Crystal record: VWN2 (P-62m)

VWN2 was modelled from WN (P-6m2) by replacing 50% of the W by V in an ordered pattern.

Method
The geometry is from r2SCAN (VASP, 520 eV cutoff) under symmetry constraints. Values from PBEsol (VASP) follow a separate relaxation.

Computing times, on virtual CPUs of a shared Intel Xeon server
Method | k-points | One run
r2SCAN (VASP) | 7×7×6 | not given
PBEsol (VASP) | 7×7×6 | not given
SCAN+rVV10 (VASP) | 7×7×6 | not given
revTPSS (VASP) | 7×7×6 | not given
HSE06 (VASP) | 6×6×6 | not given
HSEsol (VASP) | 6×6×6 | not given
PBEsol+DMFT (w2dynamics) | 10×10×8 | 12 min on 8 CPUs
One run is the wall time to compute the 12-atom cell from scratch, at fixed geometry with those k-points, plus any analysis of its bands, orbitals and charges, which differs between methods. HSE06 (VASP) takes its exact exchange from every second k-point along each axis. HSEsol (VASP) takes its exact exchange from every second k-point along each axis. DMFT's k-points and times are for primitive cells, which can have fewer atoms, and one run covers its bands and all the iterations of its loop.

The thermal expansion is from quasi-harmonic theory to first order, for the perfect crystal. Against 74 measured crystals, r2SCAN's mean coefficient was typically 10% off, and one time in ten 30% or more. PBEsol's was no worse, at 9% and 21%. The phonons were computed in supercells, with k-meshes of their own and a smearing of 0.3 eV. The learned potential's expansion is only a rough guide: typically 10% off PBEsol's, and at times a third or more. A metal's electrons add a small part, which the learned potential leaves out. The heat capacity is that of harmonic phonons and any free electrons at the static lattice, with the work of expansion. Against 65 measured crystals, the heat capacity in r2SCAN or PBEsol was typically 1.5% off, and one time in ten 5% or more.

Structure
The crystal is hexagonal (P-62m). Its primitive cell in POSCAR format:
VWN2
1.0
0 4.8711 0
-4.2185 -2.4355 0
0 0 5.4999
N V W
6 3 3
Direct
0.3333 0 0.2481
0.3333 0 0.7519
0.6667 0.6667 0.2481
0.6667 0.6667 0.7519
0 0.3333 0.2481
0 0.3333 0.7519
0 0 0
0.3333 0.6667 0.5
0.6667 0.3333 0
0 0 0.5
0.3333 0.6667 0
0.6667 0.3333 0.5

Properties
Method | Formation energy (eV/atom) | Volume per atom (Å³) | Mean linear thermal expansion coefficient at 300 K (10⁻⁶/K) | Heat capacity at constant pressure at 300 K (J/(K·mol of atoms))
r2SCAN | −0.878 | 9.42 | 4.82 | 18.5
PBEsol | −0.949 | 9.26 | 4.73 | 18.4

It has no band gap in r2SCAN, and the states at the Fermi level are mainly V d and W d. It has none in HSE06 or HSEsol either. Dynamical mean-field theory (PBEsol+DMFT in w2dynamics; U = 5.8 eV and J = 0.64 eV on V d; a static U of 6 eV on N p) describes the paramagnet at 600 K. Such results depend on U and J, and some true Mott insulators stay metals. The paramagnet is a Fermi liquid. It has a mass enhancement of 1.2 and no large unscreened d moment.

Stability
At 0 K, r2SCAN finds no imaginary vibration at the zone centre.